Relaxed structures: SrInP

In SrInP, every Sr atom was replaced by Ca or Ba. Each began in the structure of SrInP, and the atoms and the lattice relaxed within its symmetry.

SrInP (P3m1), relaxed in PBEsol+D3(BJ) (GPAW):
{"group": "P3m1", "cell": {"a": 4.094, "c": 5.43}, "sites": [["In", "1c", "2/3", "1/3", 0.4585], ["P", "1a", 0, 0, 0.684], ["Sr", "1b", "1/3", "2/3", 0.0082]]}

SrInP (P3m1), relaxed in BLYP+D3 (SIESTA):
{"group": "P3m1", "cell": {"a": 4.299, "c": 5.477}, "sites": [["In", "1c", "2/3", "1/3", 0.4502], ["P", "1a", 0, 0, 0.6902], ["Sr", "1b", "1/3", "2/3", 0.0104]]}

CaInP (P3m1), relaxed in PBEsol+D3(BJ) (GPAW):
{"group": "P3m1", "cell": {"a": 3.965, "c": 5.274}, "sites": [["Ca", "1b", "1/3", "2/3", 0.0008], ["In", "1c", "2/3", "1/3", 0.4513], ["P", "1a", 0, 0, 0.6987]]}

CaInP (P3m1), relaxed in BLYP+D3 (SIESTA):
{"group": "P3m1", "cell": {"a": 4.15, "c": 5.32}, "sites": [["Ca", "1b", "1/3", "2/3", 0.0005], ["In", "1c", "2/3", "1/3", 0.4434], ["P", "1a", 0, 0, 0.7068]]}

BaInP (P3m1), relaxed in PBEsol+D3(BJ) (GPAW):
{"group": "P3m1", "cell": {"a": 4.233, "c": 5.572}, "sites": [["Ba", "1b", "1/3", "2/3", 0.0137], ["In", "1c", "2/3", "1/3", 0.4654], ["P", "1a", 0, 0, 0.6717]]}

BaInP (P3m1), relaxed in BLYP+D3 (SIESTA):
{"group": "P3m1", "cell": {"a": 4.444, "c": 5.684}, "sites": [["Ba", "1b", "1/3", "2/3", 0.0136], ["In", "1c", "2/3", "1/3", 0.4578], ["P", "1a", 0, 0, 0.6794]]}

BaInP (P3m1), held on the lattice of SrInP, relaxed in r2SCAN (VASP):
{"group": "P3m1", "cell": {"a": 4.19, "c": 5.64}, "sites": [["Ba", "1b", "1/3", "2/3", 0.0144], ["In", "1c", "2/3", "1/3", 0.4649], ["P", "1a", 0, 0, 0.6715]]}

BaInP (P3m1), held on the lattice of SrInP, relaxed in PBEsol (Quantum ESPRESSO):
{"group": "P3m1", "cell": {"a": 4.145, "c": 5.543}, "sites": [["Ba", "1b", "1/3", "2/3", 0.0147], ["In", "1c", "2/3", "1/3", 0.4643], ["P", "1a", 0, 0, 0.6718]]}

BaInP (P3m1), held on the lattice of SrInP, relaxed in PBEsol+D3(BJ) (GPAW):
{"group": "P3m1", "cell": {"a": 4.093, "c": 5.431}, "sites": [["Ba", "1b", "1/3", "2/3", 0.0189], ["In", "1c", "2/3", "1/3", 0.4633], ["P", "1a", 0, 0, 0.6686]]}

BaInP (P3m1), held on the lattice of SrInP, relaxed in BLYP+D3 (SIESTA):
{"group": "P3m1", "cell": {"a": 4.299, "c": 5.477}, "sites": [["Ba", "1b", "1/3", "2/3", 0.0192], ["In", "1c", "2/3", "1/3", 0.455], ["P", "1a", 0, 0, 0.6765]]}
